Relaxed structures from a DFT study of 2H-WS2 (P63/mmc) with Ta on 3.12% of the W sites (5.7×10²⁰ cm⁻³); bulk layered crystal, periodic array of neutral dopants, at the undoped r2SCAN+rVV10 lattice

They can include metastable forms, forms that only their symmetry keeps from distorting, and reference structures, such as a clean host or a free molecule. Many lattices were held, and may come from another functional.

A doped cell (64 S, 1 Ta and 31 W atoms), relaxed in r2SCAN+rVV10 on the undoped crystal's lattice:
96
Lattice="0 0 12.4942 6.341 10.9829 0 -6.341 10.9829 0" pbc="T T T"
S -1.615 17.373 1.547
S 1.615 17.373 1.547
S 0 20.169 1.547
S 0 3.661 1.558
S -1.578 6.404 1.559
S 1.578 6.404 1.559
S -3.169 9.153 1.563
S 0 9.153 1.56
S 3.169 9.153 1.563
S -4.754 11.906 1.559
S -1.585 11.898 1.56
S 1.585 11.898 1.56
S 4.754 11.906 1.559
S -3.176 14.639 1.559
S 0 14.643 1.563
S 3.176 14.639 1.559
W 0 1.834 3.124
W -1.583 4.575 3.124
W 1.583 4.575 3.124
W -3.156 7.319 3.124
W 0 7.32 3.124
W 3.156 7.319 3.124
W -4.752 10.081 3.124
W -1.586 10.067 3.124
W 1.586 10.067 3.124
W 4.752 10.081 3.124
W -3.172 12.814 3.124
W 0 12.814 3.124
W 3.172 12.814 3.124
W -1.595 15.549 3.124
W 1.595 15.549 3.124
Ta 0 18.305 3.124
S 0 3.661 4.689
S -1.578 6.404 4.689
S 1.578 6.404 4.689
S -3.169 9.153 4.684
S 0 9.153 4.687
S 3.169 9.153 4.684
S -4.754 11.906 4.689
S -1.585 11.898 4.687
S 1.585 11.898 4.687
S 4.754 11.906 4.689
S -3.176 14.639 4.689
S 0 14.643 4.684
S 3.176 14.639 4.689
S -1.615 17.373 4.7
S 1.615 17.373 4.7
S 0 20.169 4.7
S 0 1.83 7.805
S -1.585 4.576 7.805
S 1.585 4.576 7.805
S -3.17 7.322 7.805
S 0 7.322 7.805
S 3.17 7.322 7.805
S -4.756 10.068 7.805
S -1.585 10.068 7.805
S 1.585 10.068 7.805
S 4.756 10.068 7.805
S -3.17 12.813 7.805
S 0 12.813 7.805
S 3.17 12.813 7.805
S -1.585 15.559 7.805
S 1.585 15.559 7.805
S 0 18.305 7.805
W 0 3.661 9.371
W -1.585 6.407 9.371
W 1.585 6.407 9.371
W -3.17 9.152 9.371
W 0 9.152 9.371
W 3.17 9.152 9.371
W -4.756 11.898 9.371
W -1.585 11.898 9.371
W 1.585 11.898 9.371
W 4.756 11.898 9.371
W -3.17 14.644 9.371
W 0 14.644 9.371
W 3.17 14.644 9.371
W -1.585 17.389 9.371
W 1.585 17.389 9.371
W 0 20.135 9.371
S 0 1.83 10.936
S -1.585 4.576 10.936
S 1.585 4.576 10.936
S -3.17 7.322 10.936
S 0 7.322 10.936
S 3.17 7.322 10.936
S -4.756 10.068 10.936
S -1.585 10.068 10.936
S 1.585 10.068 10.936
S 4.756 10.068 10.936
S -3.17 12.813 10.936
S 0 12.813 10.936
S 3.17 12.813 10.936
S -1.585 15.559 10.936
S 1.585 15.559 10.936
S 0 18.305 10.936
